Computed properties of Cu2SnGeTe4 (I-42m)

Cu2SnGeTe4 was modelled from Ag2SnGeTe4 (Fmm2) by replacing Ag by Na, then replacing Na by Cu.

How was it computed?
Our DFT code relaxed the cell in PBEsol, with our DFT code's soft PAW datasets, plane waves to 420 eV, Gaussian smearing of 0.1 eV. A copy was also relaxed with the machine-learned potential MACE-MPA-0.

Computing times, on virtual CPUs of a shared AMD EPYC server
Method | k-points | One run
PBEsol (our DFT code) | 6×6×6 | 56 s on 1 CPU
r2SCAN (our DFT code) | 6×6×6 | 75 s on 1 CPU
HSE06 (our DFT code) | 6×6×6 | 96 s on 8 CPUs
MACE-MPA-0 | n/a | under 1 s on 1 CPU
One run is the wall time to compute the 8-atom cell from scratch, at fixed geometry with those k-points, plus any analysis of its bands, orbitals and charges, which differs between methods.

The cell's proportions changed by 25% as it relaxed. A machine-learned potential finds that this structure, once disturbed, distorts and gains at least 9 meV per atom. The density of states is a broadened average over interpolated bands, and can be 20% or more from the value at the Fermi level itself.

Where are the atoms?
The crystal is tetragonal (I-42m). Its primitive cell in JSON:
{"lattice_angstrom": [[0.0, 4.3508, 6.2913], [4.3508, 0.0, 6.2913], [4.3508, 4.3508, 0.0]], "species": ["Ge", "Cu", "Cu", "Sn", "Te", "Te", "Te", "Te"], "fractional": [[0.2416, 0.2416, 0.7584], [0.4916, 0.4916, 0.0084], [0.9916, 0.9916, 0.5084], [0.7416, 0.7416, 0.2584], [0.6267, 0.1506, 0.8494], [0.1506, 0.6267, 0.3733], [0.3326, 0.8565, 0.6674], [0.8565, 0.3326, 0.1435]]}

What does the calculation predict?
Formation energy (eV/atom): PBEsol gives 0.002, MACE-MPA-0 gives −0.096
Volume per atom (Å³): PBEsol gives 29.77, MACE-MPA-0 gives 31.85
Density of states at E_F (states/eV per atom): PBEsol gives 0.54
Highest phonon at Γ (cm⁻¹): PBEsol gives 184, MACE-MPA-0 gives 172

It has no band gap in PBEsol. r2SCAN in our DFT code disagrees on the density of states at E_F, giving 0.26 states/eV per atom. Local-orbital PBEsol in the program CP2K has no result, as its relaxation didn't settle in 14 steps.

What is known of its stability?
At 0 K, PBEsol finds it unstable against strain.